Relaxed structures: La3RhIn3Sn2

In La3RhIn3Sn2, every In atom was replaced by Al, Zn or Cd. Each began in the structure of La3RhIn3Sn2, and the atoms and the lattice relaxed within its symmetry.

La3RhIn3Sn2 (P-62m), relaxed in PBEsol (VASP):
{"group": "P-62m", "cell": {"a": 7.668, "c": 4.558}, "sites": [["In", "3g", 0, 0.7698, 0.5], ["La", "3f", 0, 0.3918, 0], ["Rh", "1a", 0, 0, 0], ["Sn", "2d", "1/3", "2/3", 0.5]]}

La3RhAl3Sn2 (P-62m), relaxed in PBEsol (VASP):
{"group": "P-62m", "cell": {"a": 7.43, "c": 4.494}, "sites": [["Al", "3g", 0, 0.7845, 0.5], ["La", "3f", 0, 0.3942, 0], ["Rh", "1a", 0, 0, 0], ["Sn", "2d", "1/3", "2/3", 0.5]]}

La3RhZn3Sn2 (P-62m), relaxed in PBEsol (VASP):
{"group": "P-62m", "cell": {"a": 7.125, "c": 4.738}, "sites": [["La", "3f", 0, 0.3842, 0], ["Rh", "1a", 0, 0, 0], ["Sn", "2d", "1/3", "2/3", 0.5], ["Zn", "3g", 0, 0.7861, 0.5]]}

La3RhCd3Sn2 (P-62m), relaxed in PBEsol (VASP):
{"group": "P-62m", "cell": {"a": 7.401, "c": 4.783}, "sites": [["Cd", "3g", 0, 0.7713, 0.5], ["La", "3f", 0, 0.3845, 0], ["Rh", "1a", 0, 0, 0], ["Sn", "2d", "1/3", "2/3", 0.5]]}

La3RhCd3Sn2 (P-62m), held on the lattice of La3RhIn3Sn2, relaxed in r2SCAN (VASP):
{"group": "P-62m", "cell": {"a": 7.767, "c": 4.628}, "sites": [["Cd", "3g", 0, 0.7698, 0.5], ["La", "3f", 0, 0.3834, 0], ["Rh", "1a", 0, 0, 0], ["Sn", "2d", "1/3", "2/3", 0.5]]}

La3RhCd3Sn2 (P-62m), held on the lattice of La3RhIn3Sn2, relaxed in PBEsol (VASP):
{"group": "P-62m", "cell": {"a": 7.667, "c": 4.558}, "sites": [["Cd", "3g", 0, 0.7683, 0.5], ["La", "3f", 0, 0.3846, 0], ["Rh", "1a", 0, 0, 0], ["Sn", "2d", "1/3", "2/3", 0.5]]}
